Computed properties of CaMgNi3O8 (Cm)

This crystal was modelled from Ca2Ni3O8 (C2/m) by replacing 50% of the Ca by Mg in an ordered pattern.

The geometry is from HSE06 (VASP, 520 eV cutoff) under symmetry constraints. Values from r2SCAN (VASP) and the machine-learned potential SevenNet-0 follow a separate relaxation.

Computing times, on virtual CPUs of a shared AMD EPYC server
Method | k-points | One run
HSE06 (VASP) | 3×3×3 | 12 min on 16 CPUs
r2SCAN (VASP) | 5×5×6 | 4.3 min on 8 CPUs
TASK (VASP) | 5×5×6 | 8.8 min on 4 CPUs
SevenNet-0 | n/a | under 1 s on 1 CPU
One run is the wall time to compute the 13-atom cell from scratch, at fixed geometry with those k-points, plus any analysis of its bands, orbitals and charges, which differs between methods. Semilocal runs correct the energies, forces and stresses of HSE06 (VASP) for a coarse k-mesh, and a single run's time leaves them out.

The properties listed below are for a state with no moment on Ni. The HSE06 k-mesh is coarse, which can put its gap about 0.05 eV off.

The crystal is monoclinic (Cm). Its primitive cell in POSCAR format:
CaMgNi3O8
1.0
5.1929 -2.8329 0.0123
5.1929 2.8329 0.0123
-1.5478 0 4.5532
O Mg Ca Ni
8 1 1 3
Direct
0.0963 0.0963 0.3971
0.9014 0.9014 0.6002
0.3944 0.3944 0.5621
0.6011 0.6011 0.4638
0.8926 0.319 0.8806
0.1309 0.6629 0.1038
0.6629 0.1309 0.1038
0.319 0.8926 0.8806
0.2842 0.2842 0.8543
0.7216 0.7216 0.1593
0 0 0.9954
0.7446 0.251 0.4996
0.251 0.7446 0.4996

Property | HSE06 | r2SCAN | SevenNet-0
Band gap (eV) | 2.60 | 1.03 | n/a
Formation energy (eV/atom) | −1.432 | −1.625 | n/a
Volume per atom (Å³) | 10.31 | 10.39 | 10.83
Bulk modulus (GPa) | n/a | n/a | 100
Harmonic-mean electron mass (m_e) | n/a | 1.799 | n/a

In HSE06 the gap is indirect; the valence edge is mainly O p.

At 0 K, SevenNet-0 finds no imaginary vibration in a supercell of 26 atoms. Its HSE06 energy of mixing from Ca2Ni3O8 and Mg2Ni3O8 in the C2/m structure is +22 meV/atom.